Relaxed structures: Sr6PdNi

In Sr6PdNi, one Pd atom in 4 was replaced by Li, Ag or Pt. All runs used one cell of 32 atoms, in which the atoms and the lattice relaxed.

Sr6PdNi (P-31c), relaxed in r2SCAN:
{"group": "P-31c", "cell": {"a": 7.389, "c": 14.309}, "sites": [["Ni", "2b", 0, 0, 0], ["Pd", "2c", "1/3", "2/3", 0.25], ["Sr", "12i", 0.0092, 0.3304, 0.1229]]}

Sr6PdNi (P-31c), relaxed in r2SCAN+rVV10:
{"group": "P-31c", "cell": {"a": 7.338, "c": 14.232}, "sites": [["Ni", "2b", 0, 0, 0], ["Pd", "2c", "1/3", "2/3", 0.25], ["Sr", "12i", 0.0077, 0.3302, 0.377]]}

Li substituting for Pd in Sr6PdNi (P-31c), 1 in 4, spin-polarized, relaxed in r2SCAN:
{"group": "P312", "cell": {"a": 7.436, "c": 29.007}, "sites": [["Li", "1c", "1/3", "2/3", 0], ["Ni", "2g", 0, 0, 0.1313], ["Ni", "2g", 0, 0, 0.3769], ["Pd", "1d", "1/3", "2/3", 0.5], ["Pd", "2i", "2/3", "1/3", 0.2536], ["Sr", "6l", 0.0102, 0.3306, 0.4371], ["Sr", "6l", 0.3229, 0.0176, 0.93], ["Sr", "6l", 0.3298, 0.01, 0.684], ["Sr", "6l", 0.3326, 0.0089, 0.1909]]}

Li substituting for Pd in Sr6PdNi (P-31c), 1 in 4, spin-polarized, relaxed in PBEsol (doubtful):
{"group": "P312", "cell": {"a": 7.309, "c": 28.193}, "sites": [["Li", "1c", "1/3", "2/3", 0], ["Ni", "2g", 0, 0, 0.1297], ["Ni", "2g", 0, 0, 0.3761], ["Pd", "1d", "1/3", "2/3", 0.5], ["Pd", "2i", "2/3", "1/3", 0.2526], ["Sr", "6l", 0.0077, 0.3292, 0.4371], ["Sr", "6l", 0.3235, 0.0201, 0.9316], ["Sr", "6l", 0.329, 0.0079, 0.6848], ["Sr", "6l", 0.3317, 0.0063, 0.1898]]}

Li substituting for Pd in Sr6PdNi (P-31c), 1 in 4, spin-polarized, relaxed in r2SCAN+rVV10:
{"group": "P312", "cell": {"a": 7.389, "c": 28.832}, "sites": [["Li", "1c", "1/3", "2/3", 0], ["Ni", "2g", 0, 0, 0.1313], ["Ni", "2g", 0, 0, 0.3769], ["Pd", "1d", "1/3", "2/3", 0.5], ["Pd", "2i", "2/3", "1/3", 0.2536], ["Sr", "6l", 0.0085, 0.3303, 0.4372], ["Sr", "6l", 0.324, 0.0185, 0.9302], ["Sr", "6l", 0.3296, 0.0084, 0.684], ["Sr", "6l", 0.3324, 0.0076, 0.1909]]}

Ag substituting for Pd in Sr6PdNi (P-31c), 1 in 4, relaxed in r2SCAN:
{"group": "P312", "cell": {"a": 7.417, "c": 28.715}, "sites": [["Ag", "1c", "1/3", "2/3", 0], ["Ni", "2g", 0, 0, 0.1273], ["Ni", "2g", 0, 0, 0.3756], ["Pd", "1d", "1/3", "2/3", 0.5], ["Pd", "2i", "2/3", "1/3", 0.2513], ["Sr", "6l", 0.01, 0.3304, 0.4367], ["Sr", "6l", 0.32, 0.0029, 0.9342], ["Sr", "6l", 0.3297, 0.0094, 0.6857], ["Sr", "6l", 0.3304, 0.0091, 0.1883]]}

Ag substituting for Pd in Sr6PdNi (P-31c), 1 in 4, relaxed in PBEsol:
{"group": "P312", "cell": {"a": 7.267, "c": 28.191}, "sites": [["Ag", "1c", "1/3", "2/3", 0], ["Ni", "2g", 0, 0, 0.1273], ["Ni", "2g", 0, 0, 0.3757], ["Pd", "1d", "1/3", "2/3", 0.5], ["Pd", "2i", "2/3", "1/3", 0.2514], ["Sr", "6l", 0.0067, 0.3292, 0.4369], ["Sr", "6l", 0.3223, 0.0051, 0.9342], ["Sr", "6l", 0.3288, 0.0065, 0.6857], ["Sr", "6l", 0.3296, 0.0063, 0.1884]]}

Ag substituting for Pd in Sr6PdNi (P-31c), 1 in 4, relaxed in r2SCAN+rVV10:
{"group": "P312", "cell": {"a": 7.368, "c": 28.54}, "sites": [["Ag", "1c", "1/3", "2/3", 0], ["Ni", "2g", 0, 0, 0.1273], ["Ni", "2g", 0, 0, 0.3756], ["Pd", "1d", "1/3", "2/3", 0.5], ["Pd", "2i", "2/3", "1/3", 0.2514], ["Sr", "6l", 0.0081, 0.33, 0.4368], ["Sr", "6l", 0.3213, 0.0041, 0.9343], ["Sr", "6l", 0.3293, 0.0075, 0.6858], ["Sr", "6l", 0.3302, 0.0075, 0.1883]]}

Pt substituting for Pd in Sr6PdNi (P-31c), 1 in 4, spin-polarized, relaxed in r2SCAN:
{"group": "P312", "cell": {"a": 7.369, "c": 28.695}, "sites": [["Ni", "2g", 0, 0, 0.1244], ["Ni", "2g", 0, 0, 0.3748], ["Pd", "1d", "1/3", "2/3", 0.5], ["Pd", "2i", "2/3", "1/3", 0.2493], ["Pt", "1c", "1/3", "2/3", 0], ["Sr", "6l", 0.0077, 0.3297, 0.4364], ["Sr", "6l", 0.0124, 0.3337, 0.9371], ["Sr", "6l", 0.3289, 0.0077, 0.1861], ["Sr", "6l", 0.3305, 0.0089, 0.6867]]}

Pt substituting for Pd in Sr6PdNi (P-31c), 1 in 4, spin-polarized, relaxed in PBEsol:
{"group": "P312", "cell": {"a": 7.238, "c": 28.046}, "sites": [["Ni", "2g", 0, 0, 0.1246], ["Ni", "2g", 0, 0, 0.3748], ["Pd", "1d", "1/3", "2/3", 0.5], ["Pd", "2i", "2/3", "1/3", 0.2496], ["Pt", "1c", "1/3", "2/3", 0], ["Sr", "6l", 0.0061, 0.3293, 0.4364], ["Sr", "6l", 0.0098, 0.3328, 0.937], ["Sr", "6l", 0.3286, 0.0054, 0.1863], ["Sr", "6l", 0.3292, 0.0059, 0.6868]]}

Pt substituting for Pd in Sr6PdNi (P-31c), 1 in 4, spin-polarized, relaxed in r2SCAN+rVV10:
{"group": "P312", "cell": {"a": 7.318, "c": 28.544}, "sites": [["Ni", "2g", 0, 0, 0.1244], ["Ni", "2g", 0, 0, 0.3748], ["Pd", "1d", "1/3", "2/3", 0.5], ["Pd", "2i", "2/3", "1/3", 0.2493], ["Pt", "1c", "1/3", "2/3", 0], ["Sr", "6l", 0.0063, 0.3297, 0.4364], ["Sr", "6l", 0.0105, 0.3333, 0.9371], ["Sr", "6l", 0.3287, 0.0061, 0.1861], ["Sr", "6l", 0.3304, 0.0073, 0.6867]]}
